Relaxed structures: Li2SbNbO6

In Li2SbNbO6, a fraction x of the Li atoms was replaced by Na. Every composition used one cell of 20 atoms with 4 of these sites, and the atoms and the lattice relaxed.

Na2SbNbO6 (R-3), relaxed in PBE:
{"group": "R-3", "cell": {"a": 5.529, "c": 13.658}, "sites": [["Na", "6c", 0, 0, 0.2499], ["Nb", "3b", 0, 0, 0.5], ["O", "18f", 0.0006, 0.4338, 0.2497], ["Sb", "3a", 0, 0, 0]]}
